TaNb2C3 (P-6m2)

This crystal was derived from TaNb2N3 (P-6m2; itself made from NbN by substitution) by replacing N by C.

The DFT code relaxed the cell in PBE, with the DFT code's soft PAW datasets, plane waves to 420 eV, Gaussian smearing of 0.1 eV. A copy was also relaxed with the machine-learned potential PET-OMat-S and r2SCAN.

Computing times, on virtual CPUs of a shared Intel Xeon (Granite Rapids) server
Method | k-points | One run
PBE | 15×15×5 | 52 s on 1 CPU
r2SCAN | 15×15×5 | 41 s on 1 CPU
PET-OMat-S | n/a | under 1 s on 1 CPU
One run is the wall time to compute the 6-atom cell from scratch, at fixed geometry with those k-points, plus any analysis of its bands, orbitals and charges, which differs between methods.

The density of states is a broadened average over interpolated bands, and can be 20% or more from the value at the Fermi level itself. The formation energy's elemental references include diamond-cubic C.

The crystal is hexagonal (P-6m2). Its primitive cell in extended XYZ format, in Å:
6
Lattice="3.0543 0 0 -1.5271 2.6451 0 0 0 8.6353" pbc="T T T"
C 0 1.763 7.205
C 0 1.763 1.431
C 0 1.763 4.318
Nb 1.527 0.882 2.88
Nb 1.527 0.882 5.755
Ta 1.527 0.882 0

At 0 K, PBE finds no imaginary vibration at the zone centre.

Formation energy (eV/atom): PBE gives −0.213, PET-OMat-S gives −0.170, r2SCAN gives −0.270
Volume per atom (Å³): PBE gives 11.63, PET-OMat-S gives 11.70, r2SCAN gives 11.57
Bulk modulus (GPa): PBE gives 277, PET-OMat-S gives 269, r2SCAN gives 287
Density of states at E_F (states/eV per atom): PBE gives 0.84, r2SCAN gives 0.79
Shear modulus (GPa): PBE gives 112, PET-OMat-S gives 95, r2SCAN gives 111
Highest phonon at Γ (cm⁻¹): PBE gives 628, PET-OMat-S gives 621

It has no band gap in PBE, and the states at the Fermi level are mainly Nb d and Ta d.

A sample of this composition has been made, with a cell that fits Fm-3m (Demirskyi et al., 2022).